Computed properties of Ge2Sb2Se5 (P-3m1)

This crystal was derived from Ge2Ga2Te5 (P-3m1; itself made from Ge2Sb2Te5 by substitution) by replacing Te by Se, then replacing Ga by Sb.

Method
VASP relaxed the cell in rev-vdW-DF2, with PBE PAW potentials (Ge_d, Se, Sb), a 500 eV cutoff, Gaussian smearing of 0.1 eV. That geometry also served for the hybrid HSE06 (VASP) and r2SCAN (GPAW).

Computing times, on virtual CPUs of a shared server
Method | k-points | One run
rev-vdW-DF2 (VASP) | 10×10×2 | not given
r2SCAN (GPAW) | 10×10×2 | 5 min on 6 CPUs
HSE06 (VASP) | 5×5×1 | not given
One run is the wall time to compute the 9-atom cell from scratch, at fixed geometry with those k-points, plus any analysis of its bands, orbitals and charges, which differs between methods.

Structure
The crystal is trigonal (P-3m1). Its primitive cell in extended XYZ format, in Å:
9
Lattice="4.0277 0 0 -2.0139 3.4881 0 0 0 16.0694" pbc="T T T"
Sb 0 0 10.936
Sb 0 0 5.134
Ge 0 2.325 14.443
Ge 2.014 1.163 1.626
Se 0 0 0
Se 2.014 1.163 12.851
Se 0 2.325 3.218
Se 0 2.325 9.362
Se 2.014 1.163 6.707

Ge has 6 Se at 2.82 to 2.84 Å; Sb has 6 Se at 2.81 to 3.01 Å.

Properties
Band gap (eV): rev-vdW-DF2 gives 0.04, HSE06 gives 0.37, r2SCAN gives 0.21
Formation energy (eV/atom): rev-vdW-DF2 gives −0.263
Volume per atom (Å³): rev-vdW-DF2 gives 25.08

The rev-vdW-DF2 gap is so narrow that the bands may be crossed or inverted.